Relaxed structures: Cu2CdGeSe4

Films of Cu2CdGeSe4 with (100) faces were cut to different thicknesses. Each has the bulk's composition, and bare surfaces. The in-plane lattice was held at the bulk's, and all atoms relaxed.

The (100) surface of Cu2CdGeSe4 (I-42m), 5.7 Å film, relaxed in r2SCAN (VASP):
16
Lattice="11.0857 0 0 0 5.7773 0 0 0 18.5417" pbc="T T F"
Se 1.355 1.474 6.387
Se 9.731 4.303 6.387
Ge 0 2.889 7.583
Cu 2.094 0.097 8.071
Cu 8.991 5.68 8.071
Cd 5.543 2.889 8.665
Se 9.52 1.869 9.25
Se 1.565 3.908 9.25
Se 3.978 1.02 9.292
Se 7.108 4.758 9.292
Cd 0 0 9.876
Cu 7.637 2.791 10.471
Cu 3.449 2.986 10.471
Ge 5.543 0 10.959
Se 6.898 1.415 12.155
Se 4.188 4.362 12.155

The (100) surface of Cu2CdGeSe4 (I-42m), 8.6 Å film, relaxed in r2SCAN (VASP):
24
Lattice="11.0857 0 0 0 5.7773 0 0 0 21.4097" pbc="T T F"
Se 1.493 1.698 6.312
Se 9.593 4.079 6.312
Ge 0 2.889 7.609
Cu 1.932 0.218 7.945
Cu 9.153 5.559 7.945
Cd 5.543 2.889 8.696
Se 9.638 1.643 9.186
Se 1.448 4.134 9.186
Se 3.86 1.137 9.254
Se 7.226 4.641 9.254
Cd 0 0 10.705
Ge 5.543 0 10.705
Cu 2.926 2.889 10.705
Cu 8.16 2.889 10.705
Se 7.226 1.137 12.155
Se 1.448 1.643 12.224
Se 9.638 4.134 12.224
Se 3.86 4.641 12.155
Cd 5.543 2.889 12.714
Cu 9.153 0.218 13.465
Cu 1.932 5.559 13.465
Ge 0 2.889 13.8
Se 9.593 1.698 15.098
Se 1.493 4.079 15.098

The (100) surface of Cu2CdGeSe4 (I-42m), 11.5 Å film, relaxed in r2SCAN (VASP):
32
Lattice="11.0857 0 0 0 5.7773 0 0 0 24.2778" pbc="T T F"
Se 1.478 1.646 6.312
Se 9.607 4.131 6.312
Ge 0 2.889 7.569
Cu 1.949 0.165 7.941
Cu 9.137 5.612 7.941
Cd 5.543 2.889 8.913
Se 9.621 1.707 9.174
Se 1.464 4.07 9.174
Se 3.925 1.019 9.266
Se 7.161 4.759 9.266
Cd 0 0 10.539
Cu 2.886 2.739 10.633
Cu 8.2 3.038 10.633
Ge 5.543 0 10.823
Se 7.058 1.443 12.052
Se 4.028 4.334 12.052
Se 1.515 1.446 12.225
Se 9.571 4.331 12.225
Ge 0 2.889 13.455
Cu 8.429 0.15 13.645
Cu 2.657 5.627 13.645
Cd 5.543 2.889 13.738
Se 9.468 1.87 15.011
Se 1.618 3.907 15.011
Se 4.078 1.181 15.104
Se 7.007 4.596 15.104
Cd 0 0 15.365
Cu 7.491 2.724 16.337
Cu 3.594 3.054 16.337
Ge 5.543 0 16.709
Se 7.021 1.243 17.966
Se 4.065 4.534 17.966

The (100) surface of Cu2CdGeSe4 (I-42m), 14.3 Å film, relaxed in r2SCAN (VASP):
40
Lattice="11.0857 0 0 0 5.7773 0 0 0 27.1458" pbc="T T F"
Se 1.511 1.697 6.285
Se 9.575 4.081 6.285
Ge 0 2.889 7.554
Cu 1.937 0.202 7.91
Cu 9.149 5.575 7.91
Cd 5.543 2.889 8.823
Se 3.902 1.052 9.24
Se 9.654 1.655 9.152
Se 1.432 4.122 9.152
Se 7.184 4.725 9.24
Cd 0 0 10.642
Cu 2.855 2.793 10.592
Cu 8.231 2.985 10.592
Ge 5.543 0 10.757
Se 7.072 1.386 12.021
Se 4.014 4.392 12.021
Se 1.5 1.56 12.229
Se 9.586 4.217 12.229
Cu 2.732 0 13.573
Cu 8.353 0 13.573
Ge 0 2.889 13.573
Cd 5.543 2.889 13.573
Se 9.586 1.56 14.916
Se 1.5 4.217 14.916
Se 4.014 1.386 15.124
Se 7.072 4.392 15.124
Ge 5.543 0 16.389
Cd 0 0 16.504
Cu 8.231 2.793 16.554
Cu 2.855 2.985 16.554
Se 7.184 1.052 17.905
Se 3.902 4.725 17.905
Se 1.432 1.655 17.994
Se 9.654 4.122 17.994
Cd 5.543 2.889 18.323
Cu 9.149 0.202 19.236
Cu 1.937 5.575 19.236
Ge 0 2.889 19.592
Se 9.575 1.697 20.861
Se 1.511 4.081 20.861
